Relaxed structures: W5MoAl2

In W5MoAl2, every Mo atom was replaced by Ti, Nb or Ta. Each began in the structure of W5MoAl2, and the atoms and the lattice relaxed within its symmetry.

W5MoAl2 (P-4m2), relaxed in optB88-vdW (VASP):
{"group": "P-4m2", "cell": {"a": 5.006, "c": 4.971}, "sites": [["Al", "2g", 0, 0.5, 0.2519], ["Mo", "1d", 0, 0, 0.5], ["W", "1a", 0, 0, 0], ["W", "4k", 0.2501, 0.5, 0.7513]]}

W5MoAl2 (P-4m2), relaxed in mBEEF (VASP):
{"group": "P-4m2", "cell": {"a": 4.934, "c": 4.907}, "sites": [["Al", "2g", 0, 0.5, 0.2518], ["Mo", "1d", 0, 0, 0.5], ["W", "1a", 0, 0, 0], ["W", "4k", 0.2502, 0.5, 0.7517]]}

W5MoAl2 (P-4m2), relaxed in r2SCAN+SOC (our DFT code):
{"group": "P-4m2", "cell": {"a": 4.98, "c": 4.945}, "sites": [["Al", "2g", 0, 0.5, 0.2516], ["Mo", "1d", 0, 0, 0.5], ["W", "1a", 0, 0, 0], ["W", "4k", 0.2502, 0.5, 0.7514]]}

W5TiAl2 (P-4m2), relaxed in optB88-vdW (VASP):
{"group": "P-4m2", "cell": {"a": 5.031, "c": 4.94}, "sites": [["Al", "2g", 0, 0.5, 0.2554], ["Ti", "1d", 0, 0, 0.5], ["W", "1a", 0, 0, 0], ["W", "4k", 0.2497, 0.5, 0.7536]]}

W5TiAl2 (P-4m2), relaxed in mBEEF (VASP):
{"group": "P-4m2", "cell": {"a": 4.961, "c": 4.885}, "sites": [["Al", "2g", 0, 0.5, 0.2548], ["Ti", "1d", 0, 0, 0.5], ["W", "1a", 0, 0, 0], ["W", "4k", 0.2501, 0.5, 0.7544]]}

W5TiAl2 (P-4m2), relaxed in r2SCAN+SOC (our DFT code):
{"group": "P-4m2", "cell": {"a": 5.01, "c": 4.917}, "sites": [["Al", "2g", 0, 0.5, 0.2556], ["Ti", "1d", 0, 0, 0.5], ["W", "1a", 0, 0, 0], ["W", "4k", 0.2499, 0.5, 0.7539]]}

W5NbAl2 (P-4m2), relaxed in PBEsol (our DFT code):
{"group": "P-4m2", "cell": {"a": 4.992, "c": 4.955}, "sites": [["Al", "2g", 0, 0.5, 0.2497], ["Nb", "1d", 0, 0, 0.5], ["W", "1a", 0, 0, 0], ["W", "4k", 0.2502, 0.5, 0.7513]]}

W5NbAl2 (P-4m2), relaxed in optB88-vdW (VASP):
{"group": "P-4m2", "cell": {"a": 5.037, "c": 5.002}, "sites": [["Al", "2g", 0, 0.5, 0.2494], ["Nb", "1d", 0, 0, 0.5], ["W", "1a", 0, 0, 0], ["W", "4k", 0.2501, 0.5, 0.751]]}

W5NbAl2 (P-4m2), relaxed in mBEEF (VASP):
{"group": "P-4m2", "cell": {"a": 4.967, "c": 4.937}, "sites": [["Al", "2g", 0, 0.5, 0.2489], ["Nb", "1d", 0, 0, 0.5], ["W", "1a", 0, 0, 0], ["W", "4k", 0.2503, 0.5, 0.7512]]}

W5NbAl2 (P-4m2), relaxed in r2SCAN+SOC (our DFT code):
{"group": "P-4m2", "cell": {"a": 5.016, "c": 4.975}, "sites": [["Al", "2g", 0, 0.5, 0.2496], ["Nb", "1d", 0, 0, 0.5], ["W", "1a", 0, 0, 0], ["W", "4k", 0.2503, 0.5, 0.7514]]}

W5NbAl2 (P-4m2), relaxed in HSE06 (our DFT code):
{"group": "P-4m2", "cell": {"a": 5.002, "c": 4.962}, "sites": [["Al", "2g", 0, 0.5, 0.2505], ["Nb", "1d", 0, 0, 0.5], ["W", "1a", 0, 0, 0], ["W", "4k", 0.2501, 0.5, 0.7518]]}

W5TaAl2 (P-4m2), relaxed in PBEsol (our DFT code):
{"group": "P-4m2", "cell": {"a": 4.985, "c": 4.975}, "sites": [["Al", "2g", 0, 0.5, 0.249], ["Ta", "1d", 0, 0, 0.5], ["W", "1a", 0, 0, 0], ["W", "4k", 0.2501, 0.5, 0.7506]]}

W5TaAl2 (P-4m2), relaxed in optB88-vdW (VASP):
{"group": "P-4m2", "cell": {"a": 5.031, "c": 5.022}, "sites": [["Al", "2g", 0, 0.5, 0.2487], ["Ta", "1d", 0, 0, 0.5], ["W", "1a", 0, 0, 0], ["W", "4k", 0.25, 0.5, 0.7503]]}

W5TaAl2 (P-4m2), relaxed in mBEEF (VASP):
{"group": "P-4m2", "cell": {"a": 4.959, "c": 4.946}, "sites": [["Al", "2g", 0, 0.5, 0.2486], ["Ta", "1d", 0, 0, 0.5], ["W", "1a", 0, 0, 0], ["W", "4k", 0.2501, 0.5, 0.7505]]}

W5TaAl2 (P-4m2), relaxed in r2SCAN+SOC (our DFT code):
{"group": "P-4m2", "cell": {"a": 5.006, "c": 4.996}, "sites": [["Al", "2g", 0, 0.5, 0.2493], ["Ta", "1d", 0, 0, 0.5], ["W", "1a", 0, 0, 0], ["W", "4k", 0.2501, 0.5, 0.7507]]}

W5TaAl2 (P-4m2), relaxed in HSE06 (our DFT code):
{"group": "P-4m2", "cell": {"a": 4.995, "c": 4.984}, "sites": [["Al", "2g", 0, 0.5, 0.2501], ["Ta", "1d", 0, 0, 0.5], ["W", "1a", 0, 0, 0], ["W", "4k", 0.25, 0.5, 0.7513]]}
